Relaxed structures: Fe4O3S3

Hydrostatic pressure was applied to Fe4O3S3. The atoms and the lattice relaxed at each pressure.

Fe4O3S3 (R32), at 5 GPa, spin-polarized, not the ground state, relaxed in PBE (VASP):
{"group": "R32", "cell": {"a": 5.142, "c": 14.578}, "sites": [["Fe", "6c", 0, 0, 0.0874], ["Fe", "6c", 0, 0, 0.392], ["O", "9d", 0, 0.3129, 0], ["S", "9e", 0, 0.6887, 0.5]]}
